HfTaSTe3 (P3m1)

HfTaSTe3 was built from ZrTaSTe3 (P3m1; itself made from ZrTaTe4 by substitution) by replacing Zr by Hf.

How was it computed?
Our DFT code relaxed the cell in r2SCAN+D3(BJ), with our DFT code's soft PAW datasets, plane waves to 500 eV, Gaussian smearing of 0.1 eV. That geometry also served for RPA@r2SCAN (VASP). A copy was also relaxed with the hybrid HSE06+D3(BJ) (our DFT code) and rVV10 (our DFT code).

Computing times, on virtual CPUs of a shared AMD EPYC server
Method | k-points | One run
r2SCAN+D3(BJ) (our DFT code) | 12×12×3 | 85 s on 1 CPU
r2SCAN+D3(BJ) (VASP) | 12×12×3 | not given
rVV10 (our DFT code) | 12×12×3 | 61 s on 1 CPU
r2SCAN (our DFT code) | 12×12×3 | 59 s on 1 CPU
MS-PBEl (VASP) | 12×12×3 | not given
HSEsol (our DFT code) | 10×10×3 | 2.9 min on 6 CPUs
HSE06+D3(BJ) (our DFT code) | 10×10×3 | 2.6 min on 6 CPUs
RPA@r2SCAN (VASP) | n/a | not given
One run is the wall time to compute the 6-atom cell from scratch, at fixed geometry with those k-points, plus any analysis of its bands, orbitals and charges, which differs between methods. The RPA's time for a cell covers about twenty starts of its program, on the primitive cell and several k-meshes, which count as one run.

The formation energy's elemental references include the S8 molecule. The RPA's numerical error is about 5 meV per atom in a crystal with a clear gap and 15 in one without, or at times three times that, so it doesn't resolve smaller differences. HSE06+D3(BJ) (our DFT code): In tests on layered crystals, this functional made a layer's own lattice about 1% too small, and put the layers about 3% too close. HSE06+D3(BJ) tends to make a metal's bands too wide and its moments too large, so a GGA is often nearer to measurement. The density of states is a broadened average over interpolated bands, and can be 20% or more from the value at the Fermi level itself.

Where are the atoms?
The crystal is trigonal (P3m1). Its primitive cell in POSCAR format:
HfTaSTe3
1.0
1.8675 -3.2347 0
1.8675 3.2347 0
0 0 13.2131
S Hf Te Ta
1 1 3 1
Direct
0.3333 0.6667 0.8805
0 0 0.5084
0.3333 0.6667 0.3685
0.6667 0.3333 0.648
0.6667 0.3333 0.1161
0 0 0.9785

What does the calculation predict?
Property | r2SCAN+D3(BJ) | HSE06+D3(BJ) | rVV10 | RPA@r2SCAN
Formation energy (eV/atom) | −0.815 | −0.820 | −0.646 | −0.775
Volume per atom (Å³) | 26.61 | 24.16 | 27.36 | n/a
Density of states at E_F (states/eV per atom) | 0.58 | 0.46 | 0.65 | n/a

It has no band gap in r2SCAN+D3(BJ). It has none in HSEsol or HSE06+D3(BJ) either. Local-orbital rev-vdW-DF2 in the program CP2K has no result, as it failed a test of convergence.